CoNi3Ge2Si2 (Pm)

The starting structure is that of NiSi (Pnma), with 1/2 of the Si replaced by Ge and 1/4 of the Ni replaced by Co in one ordered arrangement.

GPAW relaxed the cell in PBE, with GPAW's PBE PAW data sets, plane waves to 650 eV, Gaussian smearing of 0.1 eV. That geometry also served for LAK (VASP). A copy was also relaxed with the machine-learned potential SevenNet-0.

Computing times, on virtual CPUs of a shared server
Method | k-points | One run
PBE (GPAW) | 7×10×6 | 1.9 min on 8 CPUs
LAK (VASP) | 7×10×6 | not given
SevenNet-0 | n/a | under 1 s on 1 CPU
One run is the wall time to compute the 8-atom cell from scratch, at fixed geometry with those k-points, plus any analysis of its bands, orbitals and charges, which differs between methods.

The density of states is a broadened average over interpolated bands, and can be 20% or more from the value at the Fermi level itself. The properties listed below are for a state with no moment on Co or Ni.

data_CoNi3Ge2Si2
_symmetry_space_group_name_H-M 'Pm'
_symmetry_Int_Tables_number 6
_cell_length_a 5.251
_cell_length_b 3.366
_cell_length_c 5.835
_cell_angle_alpha 90
_cell_angle_beta 90.18
_cell_angle_gamma 90
loop_
_atom_site_label
_atom_site_fract_x
_atom_site_fract_y
_atom_site_fract_z
Si1 0.3068 0.5 0.9189
Si2 0.689 0 0.0758
Co1 0.0103 0 0.8173
Ni1 0.5031 0 0.7039
Ni2 0.4998 0.5 0.2949
Ni3 0.9896 0.5 0.1826
Ge1 0.815 0.5 0.588
Ge2 0.1863 0 0.4185

At 0 K, SevenNet-0 finds no imaginary vibration in a supercell of 32 atoms.

Property | Method and value
Formation energy (eV/atom) | PBE gives −0.396, SevenNet-0 gives −0.403
Volume per atom (Å³) | PBE gives 12.89, SevenNet-0 gives 12.73
Bulk modulus (GPa) | SevenNet-0 gives 147
Density of states within 0.4 eV of E_F (states/eV per atom) | PBE gives 0.36, LAK gives 0.31

It has no band gap in PBE, and the states at the Fermi level are mainly Ni d and Co d.